HfZr2Ru3Fe3Si3 (Imm2)

HfZr2Ru3Fe3Si3 was derived from ZrRuFeSn (F-43m) by replacing Sn by Si, then replacing 33.3% of the Zr by Hf in an ordered pattern.

Our DFT code relaxed the cell in HSE06, with our DFT code's soft PAW datasets, plane waves to 420 eV, Gaussian smearing of 0.02 eV, and energies, forces and stresses corrected to twice the k-points along each axis by r2SCAN's change. A copy was also relaxed with r2SCAN (our DFT code), the machine-learned potential MACE-MPA-0 and r2SCAN+rVV10 (our DFT code).

Computing times, on virtual CPUs of a shared Intel Xeon server
Method | k-points | One run
HSE06 (our DFT code) | 4×4×4 | 2.7 min on 2 CPUs
r2SCAN (our DFT code) | 6×6×6 | 2.3 min on 1 CPU
r2SCAN+rVV10 (our DFT code) | 6×6×6 | 1.9 min on 1 CPU
TM (VASP) | 6×6×6 | not given
HISS (our DFT code) | 4×4×4 | 3.3 min on 2 CPUs
MACE-MPA-0 | n/a | under 1 s on 1 CPU
One run is the wall time to compute the 12-atom cell from scratch, at fixed geometry with those k-points, plus any analysis of its bands, orbitals and charges, which differs between methods. Semilocal runs correct the energies, forces and stresses of HSE06 (our DFT code) and HISS (our DFT code) for a coarse k-mesh, and a single run's time leaves them out.

The properties listed below are for a state with no moment on Fe. The HSE06 k-mesh is coarse, which can put its gap about 0.05 eV off.

Property | HSE06 | r2SCAN | MACE-MPA-0 | r2SCAN+rVV10
Band gap (eV) | 1.62 | 0.60 | n/a | 0.62
Formation energy (eV/atom) | −0.530 | −0.519 | −0.521 | −0.535
Volume per atom (Å³) | 13.71 | 13.78 | 14.10 | 13.69
Bulk modulus (GPa) | n/a | n/a | 200 | n/a
Harmonic-mean hole mass (m_e) | n/a | 0.27 | n/a | 0.27
Shear modulus (GPa) | n/a | n/a | 85 | n/a

In HSE06 the gap is nearly direct in this ordered cell. The hybrid HISS in our DFT code disagrees on the shear modulus, giving 145 GPa.

At 0 K, HSE06 finds no imaginary vibration at the zone centre.

The crystal is orthorhombic, Imm2 (No. 44), with a = 4.265 Å, b = 12.793 Å, c = 6.032 Å. Its sites are Fe 2b (1/2, 0, 0.249), 4d (0, 0.1663, 0.751); Hf 2a (0, 0, 0.000); Zr 4d (0, 0.3333, 0.000); Ru 4d (0, 0.1664, 0.250), 2b (0, 1/2, 0.251); Si 4d (0, 0.3339, 0.500), 2a (0, 0, 0.500).